Relaxed structures: TiRuO4

Films of TiRuO4 with (010) faces were cut to different thicknesses. Each has the bulk's composition, and bare surfaces. Indices refer to the conventional cell of the ordered crystal (Cmmm). On the tetragonal axes of the simpler crystal in which Ti and Ru aren't told apart, (010) is of the type {110}. The in-plane lattice was held at the bulk's, and all atoms relaxed.

The (010) surface of TiRuO4 (Cmmm), 6.6 Å film, spin-polarized, relaxed in PBEsol (VASP):
12
Lattice="2.9416 0 0 0 6.4754 0 0 0 18.9059" pbc="T T F"
O 0 0 6.46
Ru 1.471 0 7.583
O 1.471 2.015 7.705
O 1.471 4.46 7.705
Ti 0 3.238 8.085
O 0 0 9.012
O 0 3.238 9.893
Ti 0 0 10.821
O 1.471 1.223 11.201
O 1.471 5.253 11.201
Ru 1.471 3.238 11.323
O 0 3.238 12.446

The (010) surface of TiRuO4 (Cmmm), 9.9 Å film, spin-polarized, relaxed in PBEsol (VASP):
18
Lattice="2.9416 0 0 0 6.4754 0 0 0 22.1969" pbc="T T F"
O 0 0 6.579
Ru 1.471 0 7.719
O 1.471 2.014 7.667
O 1.471 4.461 7.667
Ti 0 3.238 7.959
O 0 0 9.066
O 0 3.238 9.767
Ti 0 0 11.098
O 1.471 1.265 11.098
Ru 1.471 3.238 11.098
O 1.471 5.21 11.098
O 0 3.238 12.43
O 0 0 13.131
Ti 0 3.238 14.238
Ru 1.471 0 14.478
O 1.471 2.014 14.53
O 1.471 4.461 14.53
O 0 0 15.618

The (010) surface of TiRuO4 (Cmmm), 13.2 Å film, spin-polarized, relaxed in PBEsol (VASP):
24
Lattice="2.9416 0 0 0 6.4754 0 0 0 25.4878" pbc="T T F"
O 0 0 6.519
Ru 1.471 0 7.654
O 1.471 2.016 7.674
O 1.471 4.459 7.674
Ti 0 3.238 8.023
O 0 0 9.004
O 0 3.238 9.817
Ti 0 0 10.974
O 1.471 1.269 11.078
O 1.471 5.206 11.078
Ru 1.471 3.238 11.219
O 0 3.238 12.485
O 0 0 13.003
Ru 1.471 0 14.269
O 1.471 1.969 14.41
O 1.471 4.507 14.41
Ti 0 3.238 14.514
O 0 0 15.671
O 0 3.238 16.484
Ti 0 0 17.465
O 1.471 1.222 17.813
Ru 1.471 3.238 17.834
O 1.471 5.254 17.813
O 0 3.238 18.969
